Relaxed structures from a DFT study of Ir on Ge's site in Ge (Fd-3m)

They can include metastable forms and reference structures, such as a clean host or a free molecule. Learned potentials proposed many of the starting structures, and made any amorphous part.

A periodic cell (Ge53Ir, charge -1), relaxed in r2SCAN:
54
Lattice="8.5147 -8.5147 0 8.5147 0 8.5147 0 -8.5147 8.5147" pbc="T T T"
Ge 7.911 -6.512 1.968
Ge 2.008 -0.596 1.966
Ge 4.968 -3.546 2.108
Ge 9.239 -10.607 3.48
Ge 6.417 -7.787 3.481
Ge 3.553 -4.96 3.541
Ge 7.804 -9.223 4.915
Ge 4.987 -6.387 4.932
Ge 10.644 -6.386 4.925
Ge 2.124 -3.533 4.937
Ge 4.955 -0.706 4.946
Ge 7.812 -3.553 4.951
Ge 9.288 -13.473 6.433
Ge 6.404 -10.627 6.368
Ge 12.059 -10.644 6.373
Ge 9.223 -7.807 6.361
Ge 3.57 -7.739 6.425
Ge 6.388 -4.97 6.373
Ge 7.82 -12.046 7.788
Ge 4.988 -9.211 7.786
Ge 10.639 -9.222 7.791
Ge 7.808 -6.39 7.791
Ge 13.462 -6.395 7.789
Ge 4.962 -3.554 7.773
Ge 10.633 -3.562 7.79
Ge 2.225 -6.314 7.964
Ge 7.721 -0.768 8.031
Ir 9.236 -16.306 9.007
Ge 6.402 -13.496 9.178
Ge 3.534 -10.625 9.177
Ge 9.232 -10.636 9.237
Ge 6.395 -7.797 9.236
Ge 12.054 -7.812 9.234
Ge 9.218 -4.974 9.234
Ge 12.144 -13.401 9.257
Ge 14.807 -10.736 9.261
Ge 10.66 -12.043 10.66
Ge 7.816 -9.213 10.655
Ge 13.456 -9.244 10.661
Ge 4.987 -6.37 10.66
Ge 10.632 -6.397 10.653
Ge 7.786 -3.572 10.66
Ge 12.027 -16.334 12
Ge 9.212 -13.52 11.999
Ge 14.924 -13.508 12.125
Ge 6.382 -10.648 12.059
Ge 12.036 -10.62 12.126
Ge 9.226 -7.805 12.114
Ge 13.482 -12.063 13.493
Ge 10.632 -9.202 13.569
Ge 7.825 -6.401 13.567
Ge 12.047 -13.495 14.886
Ge 14.901 -16.371 14.957
Ge 9.173 -10.63 14.965

A periodic cell (Ge53Ir, charge -1, atomic moments summing to 1.2 μB), relaxed in r2SCAN:
54
Lattice="8.5147 -8.5147 0 8.5147 0 8.5147 0 -8.5147 8.5147" pbc="T T T"
Ge 7.898 -6.485 2.113
Ge 4.965 -3.55 2.099
Ge 2.04 -0.608 2.115
Ge 9.233 -10.626 3.542
Ge 6.396 -7.795 3.545
Ge 3.554 -4.959 3.545
Ge 7.799 -9.229 4.96
Ge 4.959 -6.383 4.961
Ge 10.656 -6.374 4.966
Ge 2.13 -3.556 4.961
Ge 7.8 -3.543 4.957
Ge 4.971 -0.717 4.957
Ge 9.248 -13.487 6.395
Ge 12.068 -10.651 6.386
Ge 6.388 -10.642 6.391
Ge 3.546 -7.781 6.39
Ge 9.226 -7.803 6.382
Ge 6.378 -4.96 6.386
Ge 7.815 -12.068 7.798
Ge 4.964 -9.214 7.795
Ge 10.646 -9.226 7.799
Ge 7.803 -6.382 7.799
Ge 13.486 -6.394 7.796
Ge 4.966 -3.548 7.809
Ge 10.634 -3.539 7.8
Ge 2.076 -6.45 7.861
Ge 7.851 -0.65 7.853
Ir 9.22 -16.326 9.201
Ge 6.428 -13.525 9.217
Ge 12.049 -13.498 9.175
Ge 3.508 -10.597 9.218
Ge 9.231 -10.648 9.235
Ge 14.916 -10.624 9.177
Ge 6.382 -7.799 9.234
Ge 12.068 -7.809 9.234
Ge 9.22 -4.959 9.235
Ge 10.657 -12.085 10.629
Ge 7.809 -9.22 10.643
Ge 13.507 -9.231 10.631
Ge 4.948 -6.373 10.631
Ge 10.639 -6.389 10.644
Ge 7.798 -3.519 10.63
Ge 12.056 -16.319 12.061
Ge 9.225 -13.495 12.056
Ge 14.904 -13.475 12.051
Ge 6.379 -10.652 12.054
Ge 12.067 -10.642 12.051
Ge 9.225 -7.805 12.083
Ge 13.484 -12.06 13.472
Ge 10.653 -9.231 13.49
Ge 7.799 -6.376 13.49
Ge 14.899 -16.34 14.898
Ge 12.068 -13.473 14.909
Ge 9.204 -10.641 14.904

A periodic cell (Ge53Ir, charge +1), relaxed in r2SCAN:
54
Lattice="8.5147 -8.5147 0 8.5147 0 8.5147 0 -8.5147 8.5147" pbc="T T T"
Ge 7.815 -6.379 2.126
Ge 2.137 -0.698 2.124
Ge 4.975 -3.539 2.174
Ge 9.21 -10.64 3.555
Ge 6.384 -7.814 3.554
Ge 3.546 -4.967 3.566
Ge 7.813 -9.212 4.974
Ge 4.962 -6.37 4.992
Ge 10.654 -6.38 4.977
Ge 2.147 -3.55 4.994
Ge 7.802 -3.53 4.99
Ge 4.988 -0.707 4.991
Ge 9.198 -13.481 6.403
Ge 6.394 -10.633 6.381
Ge 12.067 -10.624 6.4
Ge 3.546 -7.827 6.403
Ge 9.233 -7.796 6.393
Ge 6.4 -4.965 6.4
Ge 7.809 -12.037 7.81
Ge 4.992 -9.218 7.809
Ge 10.646 -9.212 7.809
Ge 7.818 -6.381 7.809
Ge 13.473 -6.374 7.809
Ge 10.655 -3.556 7.809
Ge 4.974 -3.539 7.79
Ge 2.077 -6.438 7.869
Ge 7.87 -0.646 7.864
Ge 6.38 -13.459 9.202
Ge 12.064 -13.479 9.225
Ge 3.571 -10.649 9.2
Ge 9.232 -10.629 9.235
Ge 14.916 -10.628 9.227
Ge 6.401 -7.796 9.234
Ge 12.065 -7.797 9.234
Ge 9.233 -4.963 9.235
Ir 9.23 -16.314 9.302
Ge 10.657 -12.046 10.634
Ge 7.816 -9.213 10.647
Ge 13.483 -9.219 10.636
Ge 4.983 -6.371 10.634
Ge 10.648 -6.38 10.648
Ge 7.811 -3.545 10.637
Ge 12.083 -16.287 12.067
Ge 9.262 -13.465 12.068
Ge 14.905 -13.465 12.064
Ge 6.405 -10.625 12.079
Ge 12.077 -10.639 12.064
Ge 9.233 -7.797 12.07
Ge 13.49 -12.053 13.48
Ge 10.655 -9.218 13.472
Ge 7.812 -6.374 13.471
Ge 14.919 -16.276 14.916
Ge 12.074 -13.471 14.896
Ge 9.269 -10.628 14.914

A periodic cell (Ge53Ir, charge -3), relaxed in r2SCAN:
54
Lattice="8.5147 -8.5147 0 8.5147 0 8.5147 0 -8.5147 8.5147" pbc="T T T"
Ge 4.965 -3.551 2.049
Ge 7.995 -6.606 2.053
Ge 1.939 -0.492 2.054
Ge 9.27 -10.582 3.518
Ge 6.43 -7.766 3.531
Ge 3.568 -4.942 3.55
Ge 7.79 -9.241 4.942
Ge 4.976 -6.384 4.939
Ge 7.808 -3.563 4.929
Ge 2.122 -3.535 4.935
Ge 4.954 -0.715 4.931
Ge 10.666 -6.361 4.95
Ge 9.31 -13.472 6.405
Ge 12.081 -10.667 6.39
Ge 6.39 -10.647 6.404
Ge 9.225 -7.802 6.37
Ge 3.568 -7.731 6.395
Ge 6.363 -4.944 6.391
Ge 7.821 -12.09 7.798
Ge 4.949 -9.214 7.793
Ge 10.65 -9.23 7.797
Ge 7.798 -6.378 7.798
Ge 13.501 -6.397 7.79
Ge 4.968 -3.544 7.842
Ge 10.628 -3.518 7.795
Ge 2.144 -6.397 7.869
Ge 7.797 -0.688 7.875
Ir 9.232 -16.314 9.023
Ge 6.471 -13.573 9.246
Ge 12.071 -13.48 9.195
Ge 9.232 -10.656 9.242
Ge 3.462 -10.554 9.246
Ge 14.9 -10.636 9.193
Ge 6.375 -7.799 9.242
Ge 12.075 -7.808 9.24
Ge 9.218 -4.951 9.24
Ge 10.649 -12.101 10.656
Ge 7.805 -9.225 10.659
Ge 13.514 -9.228 10.657
Ge 4.939 -6.377 10.66
Ge 10.641 -6.386 10.658
Ge 7.802 -3.504 10.653
Ge 9.185 -13.546 12.037
Ge 12.016 -16.352 12.05
Ge 14.928 -13.494 12.072
Ge 6.361 -10.673 12.06
Ge 12.042 -10.624 12.071
Ge 9.224 -7.805 12.111
Ge 13.485 -12.06 13.467
Ge 10.64 -9.225 13.549
Ge 7.809 -6.385 13.55
Ge 14.877 -16.396 14.907
Ge 12.066 -13.469 14.922
Ge 9.139 -10.655 14.918

A periodic cell (Ge53Ir, charge -2, atomic moments summing to 0.6 μB), relaxed in r2SCAN:
54
Lattice="8.5147 -8.5147 0 8.5147 0 8.5147 0 -8.5147 8.5147" pbc="T T T"
Ge 7.964 -6.56 1.995
Ge 1.974 -0.544 1.994
Ge 4.972 -3.55 2.081
Ge 9.258 -10.593 3.493
Ge 6.435 -7.778 3.497
Ge 3.564 -4.954 3.545
Ge 7.804 -9.23 4.927
Ge 4.99 -6.392 4.93
Ge 10.655 -6.379 4.935
Ge 7.816 -3.563 4.937
Ge 2.126 -3.53 4.931
Ge 4.955 -0.707 4.935
Ge 9.308 -13.47 6.417
Ge 12.072 -10.653 6.379
Ge 6.407 -10.634 6.388
Ge 9.227 -7.805 6.368
Ge 3.576 -7.731 6.414
Ge 6.38 -4.961 6.378
Ge 7.83 -12.067 7.792
Ge 4.977 -9.21 7.789
Ge 10.647 -9.227 7.796
Ge 7.806 -6.385 7.795
Ge 13.482 -6.403 7.789
Ge 4.968 -3.551 7.803
Ge 10.631 -3.548 7.793
Ge 2.203 -6.338 7.915
Ge 7.751 -0.748 7.953
Ir 9.238 -16.311 8.991
Ge 6.439 -13.536 9.204
Ge 12.12 -13.433 9.237
Ge 14.85 -10.698 9.238
Ge 3.505 -10.593 9.205
Ge 9.235 -10.643 9.242
Ge 6.392 -7.799 9.241
Ge 12.065 -7.813 9.241
Ge 9.221 -4.968 9.241
Ge 10.661 -12.063 10.662
Ge 7.818 -9.217 10.662
Ge 13.483 -9.241 10.663
Ge 4.974 -6.373 10.663
Ge 10.637 -6.397 10.662
Ge 7.795 -3.549 10.664
Ge 12.021 -16.346 12.016
Ge 9.204 -13.534 12.012
Ge 14.928 -13.504 12.112
Ge 6.377 -10.66 12.06
Ge 12.044 -10.624 12.111
Ge 9.229 -7.807 12.125
Ge 13.487 -12.063 13.493
Ge 10.64 -9.215 13.57
Ge 7.82 -6.397 13.569
Ge 14.89 -16.394 14.936
Ge 12.056 -13.49 14.905
Ge 9.156 -10.65 14.943

A periodic cell (Ge53Ir, atomic moments summing to 0.6 μB), relaxed in r2SCAN:
54
Lattice="8.5147 -8.5147 0 8.5147 0 8.5147 0 -8.5147 8.5147" pbc="T T T"
Ge 7.858 -6.448 2.068
Ge 2.073 -0.647 2.067
Ge 4.975 -3.538 2.154
Ge 9.231 -10.623 3.533
Ge 6.398 -7.793 3.535
Ge 3.551 -4.961 3.566
Ge 7.811 -9.214 4.953
Ge 4.97 -6.378 4.979
Ge 10.653 -6.379 4.955
Ge 2.134 -3.543 4.981
Ge 7.816 -3.534 4.985
Ge 4.98 -0.7 4.983
Ge 9.245 -13.483 6.426
Ge 6.401 -10.63 6.38
Ge 12.066 -10.63 6.394
Ge 3.552 -7.784 6.42
Ge 9.232 -7.797 6.383
Ge 6.398 -4.965 6.394
Ge 7.817 -12.044 7.804
Ge 4.988 -9.214 7.802
Ge 10.646 -9.211 7.808
Ge 7.818 -6.382 7.808
Ge 13.474 -6.375 7.803
Ge 10.652 -3.553 7.805
Ge 4.974 -3.541 7.791
Ge 2.14 -6.389 7.922
Ge 7.816 -0.685 7.948
Ir 9.237 -16.305 9.194
Ge 6.396 -13.475 9.203
Ge 12.099 -13.446 9.229
Ge 14.878 -10.665 9.232
Ge 3.554 -10.631 9.203
Ge 9.234 -10.631 9.24
Ge 6.398 -7.795 9.239
Ge 12.069 -7.797 9.239
Ge 9.231 -4.961 9.24
Ge 10.66 -12.05 10.646
Ge 13.486 -9.224 10.648
Ge 4.981 -6.368 10.646
Ge 7.806 -3.542 10.648
Ge 7.819 -9.21 10.654
Ge 10.647 -6.382 10.654
Ge 12.062 -16.31 12.042
Ge 9.237 -13.489 12.04
Ge 14.916 -13.478 12.084
Ge 6.401 -10.631 12.081
Ge 12.065 -10.628 12.084
Ge 9.233 -7.796 12.091
Ge 13.491 -12.053 13.482
Ge 10.651 -9.209 13.513
Ge 7.82 -6.379 13.513
Ge 14.921 -16.312 14.94
Ge 12.067 -13.475 14.89
Ge 9.233 -10.617 14.945

A periodic cell (Ge127Ir, charge -1), relaxed in r2SCAN:
128
Lattice="11.353 -11.353 0 11.353 0 11.353 0 -11.353 11.353" pbc="T T T"
Ge 10.754 -9.362 1.984
Ge 2.002 -0.587 1.983
Ge 7.822 -6.398 2.123
Ge 4.954 -3.529 2.123
Ge 12.071 -13.44 3.493
Ge 9.257 -10.634 3.498
Ge 6.391 -7.805 3.545
Ge 3.549 -4.961 3.545
Ge 10.637 -12.067 4.939
Ge 7.822 -9.232 4.939
Ge 13.488 -9.218 4.942
Ge 10.654 -6.402 4.937
Ge 2.12 -3.53 4.936
Ge 4.95 -0.699 4.938
Ge 4.969 -6.383 4.961
Ge 7.806 -3.547 4.965
Ge 12.074 -16.311 6.385
Ge 9.232 -13.475 6.387
Ge 14.897 -13.478 6.367
Ge 6.397 -10.632 6.382
Ge 12.062 -10.644 6.362
Ge 3.554 -7.798 6.394
Ge 9.228 -7.808 6.367
Ge 6.387 -4.966 6.385
Ge 10.648 -14.899 7.8
Ge 7.809 -12.058 7.799
Ge 13.479 -12.059 7.789
Ge 4.975 -9.218 7.807
Ge 10.647 -9.226 7.788
Ge 16.317 -9.225 7.801
Ge 2.133 -6.385 7.814
Ge 7.813 -6.392 7.791
Ge 13.48 -6.388 7.802
Ge 4.961 -3.54 7.79
Ge 10.643 -3.538 7.823
Ge 7.808 -0.712 7.816
Ge 9.232 -16.315 9.229
Ge 14.908 -16.31 9.226
Ge 6.393 -13.476 9.227
Ge 12.068 -13.477 9.223
Ge 17.731 -13.488 9.226
Ge 9.23 -10.638 9.222
Ge 14.897 -10.648 9.223
Ge 6.396 -7.798 9.226
Ge 12.057 -7.808 9.223
Ge 9.219 -4.974 9.226
Ge 12.114 -19.169 9.284
Ge 3.551 -10.59 9.273
Ge 10.653 -17.737 10.64
Ge 7.814 -14.893 10.646
Ge 13.482 -14.897 10.645
Ge 4.973 -12.054 10.637
Ge 10.647 -12.059 10.642
Ge 16.318 -12.062 10.646
Ge 7.81 -9.223 10.645
Ge 13.479 -9.226 10.641
Ge 19.151 -9.228 10.638
Ge 10.645 -6.386 10.646
Ge 16.311 -6.391 10.646
Ge 5.015 -6.338 10.637
Ge 7.761 -3.591 10.636
Ge 13.476 -3.549 10.639
Ge 2.225 -9.148 10.8
Ge 10.565 -0.765 10.85
Ir 12.076 -21.981 11.853
Ge 9.255 -19.191 12.045
Ge 3.517 -13.448 12.044
Ge 15.003 -19.057 12.078
Ge 6.386 -16.318 12.052
Ge 12.069 -16.32 12.073
Ge 17.741 -16.317 12.074
Ge 20.475 -13.58 12.084
Ge 9.231 -13.475 12.075
Ge 14.899 -13.479 12.072
Ge 6.386 -10.636 12.072
Ge 12.063 -10.642 12.071
Ge 17.74 -10.649 12.074
Ge 9.227 -7.805 12.072
Ge 14.895 -7.81 12.075
Ge 12.057 -4.963 12.074
Ge 13.498 -17.732 13.493
Ge 10.652 -14.897 13.486
Ge 16.318 -14.9 13.491
Ge 7.809 -12.054 13.486
Ge 13.481 -12.06 13.492
Ge 19.146 -12.079 13.497
Ge 4.977 -9.206 13.492
Ge 10.646 -9.225 13.492
Ge 16.317 -9.231 13.487
Ge 7.807 -6.386 13.491
Ge 13.475 -6.387 13.487
Ge 10.626 -3.555 13.496
Ge 14.861 -22.001 14.844
Ge 12.056 -19.205 14.841
Ge 17.753 -19.159 14.926
Ge 9.226 -16.321 14.9
Ge 14.899 -16.308 14.925
Ge 20.579 -16.333 14.926
Ge 6.385 -13.479 14.901
Ge 12.063 -13.477 14.921
Ge 17.724 -13.481 14.926
Ge 9.228 -10.643 14.92
Ge 14.898 -10.643 14.921
Ge 12.063 -7.807 14.921
Ge 16.322 -17.737 16.332
Ge 13.483 -14.888 16.346
Ge 19.157 -14.901 16.332
Ge 10.65 -12.055 16.341
Ge 16.309 -12.062 16.347
Ge 7.818 -9.223 16.347
Ge 13.476 -9.229 16.341
Ge 10.643 -6.396 16.347
Ge 17.732 -22.003 17.74
Ge 14.895 -19.164 17.739
Ge 12.057 -16.325 17.742
Ge 9.222 -13.485 17.749
Ge 20.597 -19.177 17.791
Ge 17.74 -16.319 17.756
Ge 14.882 -13.46 17.791
Ge 12.063 -10.642 17.785
Ge 19.161 -17.741 19.171
Ge 16.318 -14.897 19.17
Ge 13.469 -12.043 19.234
Ge 10.66 -9.238 19.234
Ge 20.59 -22.04 20.643
Ge 17.731 -19.161 20.581
Ge 14.895 -16.323 20.581
Ge 12.018 -13.453 20.653

A periodic cell (Ge127Ir, charge +1), relaxed in r2SCAN:
128
Lattice="11.353 -11.353 0 11.353 0 11.353 0 -11.353 11.353" pbc="T T T"
Ge 10.667 -9.243 2.094
Ge 7.804 -6.384 2.143
Ge 4.97 -3.549 2.144
Ge 2.108 -0.689 2.095
Ge 12.047 -13.478 3.541
Ge 9.228 -10.655 3.539
Ge 3.548 -4.973 3.55
Ge 6.38 -7.806 3.55
Ge 10.642 -12.061 4.97
Ge 7.805 -9.216 4.967
Ge 13.484 -9.225 4.972
Ge 4.966 -6.389 4.974
Ge 10.634 -6.384 4.968
Ge 2.139 -3.55 4.967
Ge 7.807 -3.546 4.972
Ge 4.969 -0.719 4.968
Ge 12.052 -16.32 6.388
Ge 9.219 -13.483 6.383
Ge 14.902 -13.482 6.391
Ge 6.385 -10.652 6.388
Ge 12.062 -10.644 6.388
Ge 3.544 -7.809 6.39
Ge 9.224 -7.804 6.39
Ge 6.386 -4.967 6.385
Ge 10.643 -14.894 7.801
Ge 7.81 -12.061 7.802
Ge 13.482 -12.063 7.802
Ge 4.958 -9.223 7.812
Ge 10.644 -9.224 7.802
Ge 16.316 -9.224 7.803
Ge 2.131 -6.395 7.812
Ge 7.8 -6.382 7.804
Ge 13.484 -6.392 7.802
Ge 4.972 -3.553 7.804
Ge 10.64 -3.541 7.81
Ge 7.813 -0.713 7.81
Ge 12.039 -19.168 9.237
Ge 9.22 -16.312 9.216
Ge 14.897 -16.322 9.226
Ge 6.392 -13.484 9.216
Ge 12.063 -13.479 9.225
Ge 17.741 -13.479 9.225
Ge 3.535 -10.662 9.238
Ge 9.227 -10.642 9.225
Ge 14.899 -10.644 9.225
Ge 6.383 -7.809 9.226
Ge 12.062 -7.807 9.224
Ge 9.228 -4.966 9.225
Ge 10.64 -17.726 10.639
Ge 7.81 -14.895 10.641
Ge 13.481 -14.899 10.638
Ge 4.978 -12.064 10.639
Ge 10.646 -12.06 10.639
Ge 16.32 -12.062 10.638
Ge 7.806 -9.224 10.638
Ge 13.481 -9.225 10.638
Ge 19.146 -9.221 10.639
Ge 4.961 -6.392 10.636
Ge 10.645 -6.387 10.638
Ge 16.317 -6.391 10.642
Ge 13.486 -3.561 10.64
Ge 7.811 -3.542 10.635
Ge 2.065 -9.284 10.699
Ge 10.702 -0.653 10.693
Ge 9.222 -19.155 12.039
Ge 6.386 -16.32 12.045
Ge 3.551 -13.484 12.04
Ir 12.06 -22 12.107
Ge 14.887 -19.171 12.067
Ge 12.063 -16.316 12.065
Ge 17.739 -16.32 12.059
Ge 9.228 -13.478 12.064
Ge 14.899 -13.479 12.06
Ge 20.591 -13.47 12.067
Ge 6.389 -10.642 12.065
Ge 12.064 -10.643 12.062
Ge 17.736 -10.645 12.066
Ge 9.227 -7.807 12.061
Ge 14.898 -7.809 12.065
Ge 12.062 -4.971 12.065
Ge 13.487 -17.732 13.476
Ge 10.644 -14.898 13.478
Ge 16.32 -14.899 13.471
Ge 7.808 -12.062 13.478
Ge 13.482 -12.062 13.477
Ge 19.155 -12.067 13.476
Ge 4.973 -9.219 13.476
Ge 10.645 -9.225 13.477
Ge 16.318 -9.225 13.479
Ge 7.807 -6.387 13.471
Ge 13.482 -6.389 13.479
Ge 10.64 -3.554 13.477
Ge 14.9 -21.981 14.893
Ge 12.082 -19.161 14.894
Ge 17.742 -19.152 14.901
Ge 9.226 -16.314 14.902
Ge 14.908 -16.316 14.901
Ge 20.571 -16.322 14.901
Ge 6.393 -13.481 14.903
Ge 12.061 -13.478 14.9
Ge 17.737 -13.487 14.901
Ge 9.228 -10.645 14.9
Ge 14.898 -10.643 14.901
Ge 12.064 -7.808 14.901
Ge 16.322 -17.737 16.314
Ge 13.481 -14.898 16.311
Ge 19.157 -14.901 16.314
Ge 10.645 -12.061 16.319
Ge 16.319 -12.061 16.312
Ge 7.808 -9.226 16.311
Ge 13.481 -9.226 16.319
Ge 10.646 -6.388 16.312
Ge 17.74 -21.985 17.74
Ge 14.907 -19.155 17.735
Ge 20.571 -19.152 17.732
Ge 12.077 -16.32 17.74
Ge 17.74 -16.319 17.737
Ge 9.228 -13.479 17.742
Ge 14.907 -13.487 17.732
Ge 12.062 -10.643 17.741
Ge 13.486 -12.065 19.149
Ge 10.639 -9.22 19.149
Ge 19.158 -17.738 19.154
Ge 16.321 -14.901 19.154
Ge 20.587 -21.976 20.588
Ge 17.733 -19.154 20.569
Ge 14.906 -16.327 20.57
Ge 12.086 -13.473 20.588

A periodic cell (Ge127Ir, charge -2, atomic moments summing to 0.6 μB), relaxed in r2SCAN:
128
Lattice="11.353 -11.353 0 11.353 0 11.353 0 -11.353 11.353" pbc="T T T"
Ge 10.794 -9.399 2.019
Ge 1.97 -0.544 2.022
Ge 7.833 -6.412 2.107
Ge 4.942 -3.521 2.107
Ge 12.084 -13.438 3.507
Ge 9.26 -10.625 3.513
Ge 6.394 -7.803 3.545
Ge 3.55 -4.959 3.544
Ge 10.635 -12.072 4.943
Ge 7.818 -9.234 4.941
Ge 13.493 -9.215 4.945
Ge 10.657 -6.401 4.937
Ge 2.119 -3.533 4.937
Ge 4.957 -0.7 4.94
Ge 4.97 -6.383 4.958
Ge 7.803 -3.552 4.957
Ge 12.078 -16.307 6.378
Ge 9.231 -13.476 6.389
Ge 14.901 -13.482 6.369
Ge 6.4 -10.628 6.377
Ge 12.062 -10.644 6.361
Ge 3.556 -7.798 6.39
Ge 9.225 -7.806 6.369
Ge 6.387 -4.968 6.388
Ge 10.647 -14.904 7.797
Ge 7.803 -12.059 7.796
Ge 13.479 -12.06 7.789
Ge 4.977 -9.225 7.795
Ge 10.647 -9.227 7.789
Ge 16.323 -9.227 7.797
Ge 2.129 -6.38 7.798
Ge 7.813 -6.394 7.798
Ge 13.481 -6.383 7.8
Ge 4.961 -3.541 7.796
Ge 10.647 -3.548 7.804
Ge 7.801 -0.709 7.798
Ge 9.237 -16.324 9.232
Ge 14.909 -16.32 9.223
Ge 6.386 -13.471 9.231
Ge 12.068 -13.482 9.221
Ge 17.738 -13.488 9.223
Ge 3.552 -10.587 9.249
Ge 9.226 -10.64 9.221
Ge 14.901 -10.649 9.222
Ge 6.388 -7.8 9.225
Ge 12.058 -7.806 9.222
Ge 9.219 -4.968 9.224
Ge 12.123 -19.164 9.257
Ge 10.657 -17.757 10.636
Ge 7.813 -14.896 10.639
Ge 13.482 -14.905 10.643
Ge 4.955 -12.051 10.634
Ge 10.646 -12.061 10.64
Ge 16.325 -12.061 10.645
Ge 7.804 -9.226 10.645
Ge 13.482 -9.226 10.64
Ge 19.171 -9.234 10.632
Ge 5 -6.355 10.645
Ge 10.647 -6.381 10.645
Ge 16.315 -6.39 10.639
Ge 7.778 -3.576 10.642
Ge 13.472 -3.529 10.636
Ge 2.192 -9.179 10.738
Ge 10.595 -0.737 10.772
Ir 12.076 -21.984 11.853
Ge 9.288 -19.226 12.063
Ge 14.965 -19.098 12.051
Ge 6.387 -16.32 12.053
Ge 12.07 -16.334 12.07
Ge 17.742 -16.317 12.055
Ge 9.229 -13.478 12.073
Ge 14.905 -13.485 12.066
Ge 20.517 -13.54 12.054
Ge 3.484 -13.414 12.064
Ge 6.375 -10.639 12.07
Ge 12.063 -10.643 12.07
Ge 17.753 -10.649 12.071
Ge 9.222 -7.802 12.066
Ge 14.898 -7.808 12.073
Ge 12.058 -4.952 12.07
Ge 13.495 -17.755 13.487
Ge 10.653 -14.904 13.481
Ge 16.325 -14.907 13.485
Ge 7.804 -12.054 13.482
Ge 13.485 -12.065 13.487
Ge 19.17 -12.075 13.491
Ge 4.957 -9.213 13.489
Ge 10.642 -9.222 13.488
Ge 16.324 -9.232 13.483
Ge 7.801 -6.38 13.484
Ge 13.474 -6.383 13.482
Ge 10.633 -3.533 13.489
Ge 14.864 -22.014 14.865
Ge 12.045 -19.207 14.857
Ge 17.745 -19.162 14.909
Ge 9.224 -16.328 14.897
Ge 14.897 -16.318 14.91
Ge 20.584 -16.324 14.909
Ge 6.38 -13.485 14.897
Ge 12.064 -13.482 14.916
Ge 17.734 -13.477 14.911
Ge 9.226 -10.643 14.917
Ge 14.901 -10.644 14.916
Ge 12.063 -7.805 14.916
Ge 16.321 -17.74 16.325
Ge 13.487 -14.897 16.338
Ge 19.161 -14.9 16.323
Ge 10.65 -12.058 16.337
Ge 16.318 -12.065 16.34
Ge 7.81 -9.221 16.338
Ge 13.477 -9.23 16.336
Ge 10.642 -6.389 16.339
Ge 17.728 -22.009 17.732
Ge 14.896 -19.163 17.743
Ge 12.052 -16.331 17.734
Ge 17.741 -16.319 17.748
Ge 9.217 -13.491 17.743
Ge 20.597 -19.177 17.778
Ge 14.883 -13.463 17.778
Ge 12.063 -10.643 17.78
Ge 19.162 -17.741 19.166
Ge 16.319 -14.898 19.166
Ge 13.47 -12.05 19.222
Ge 10.657 -9.236 19.223
Ge 20.581 -22.052 20.611
Ge 17.739 -19.167 20.583
Ge 14.89 -16.316 20.585
Ge 12.006 -13.465 20.622
